Computed properties of W2RhAg (P4/mmm)

W2RhAg was built from W2RuNi (P4/mmm) by replacing Ni by Ag, then replacing Ru by Rh.

How was it computed?
We optimised the atoms and lattice with plane-wave r2SCAN in VASP, keeping the symmetry. We then ran the hybrid HSE06 (VASP) and RPA@r2SCAN (VASP) on the result. For comparison we relaxed it with PBEsol (Quantum ESPRESSO).

Computing times, on virtual CPUs of a shared Intel Xeon server
Method | k-points | One run
r2SCAN (VASP) | 9×9×9 | not given
r2SCAN (GPAW) | 9×9×9 | 3 min on 2 CPUs
PBEsol (Quantum ESPRESSO) | 9×9×9 | not given
v2-sregTM (VASP) | 9×9×9 | not given
HSE06 (VASP) | 8×8×8 | not given
HSEsol (VASP) | 8×8×8 | not given
RPA@r2SCAN (VASP) | n/a | not given
PBEsol+DMFT (w2dynamics) | 16×16×14 | not given
One run is the wall time to compute the 4-atom cell from scratch, at fixed geometry with those k-points, plus any analysis of its bands, orbitals and charges, which differs between methods. HSE06 (VASP) takes its exact exchange from every second k-point along each axis. HSEsol (VASP) takes its exact exchange from every second k-point along each axis. The RPA's time for a cell covers about twenty starts of its program, on the primitive cell and several k-meshes, which count as one run. DMFT's k-points and times are for primitive cells, which can have fewer atoms, and one run covers its bands and all the iterations of its loop.

A machine-learned potential finds that this structure, once disturbed, distorts and gains at least 18 meV per atom. The RPA's numerical error is about 5 meV per atom in a crystal with a clear gap and 15 in one without, or at times three times that, so it doesn't resolve smaller differences. HSE06 tends to make a metal's bands too wide and its moments too large, so a GGA is often nearer to measurement. The density of states is a broadened average over interpolated bands, and can be 20% or more from the value at the Fermi level itself.

Where are the atoms?
{"space_group": "P4/mmm (No. 123)", "abc_angstrom": [3.849, 3.849, 4.153], "angles": [90, 90, 90], "sites": [["Ag", "1a", 0, 0, 0], ["Rh", "1c", 0.5, 0.5, 0], ["W", "2e", 0, 0.5, 0.5]]}

What does the calculation predict?
Property | r2SCAN | HSE06 | PBEsol | RPA@r2SCAN
Formation energy (eV/atom) | 0.422 | n/a | 0.340 | 0.414
Volume per atom (Å³) | 15.38 | n/a | 15.09 | n/a
Density of states within 0.4 eV of E_F (states/eV per atom) | 0.80 | 0.63 | 0.83 | n/a

It has no band gap in r2SCAN, and the states at the Fermi level are mainly W d and Rh d. It has none in HSE06 or HSEsol either. Dynamical mean-field theory (PBEsol+DMFT in w2dynamics; U = 4.5 eV and J = 0.67 eV on Rh d) describes the paramagnet at 600 K. Such results depend on U and J. The paramagnet is a Fermi liquid. It has a mass enhancement of 1.1 and no large unscreened d moment.

What is known of its stability?
At 0 K, the machine-learned potential PET-MAD-S 1.6 finds it unstable, with imaginary vibration in a supercell of 32 atoms (down to 74i cm⁻¹). In r2SCAN it is unstable against its elements.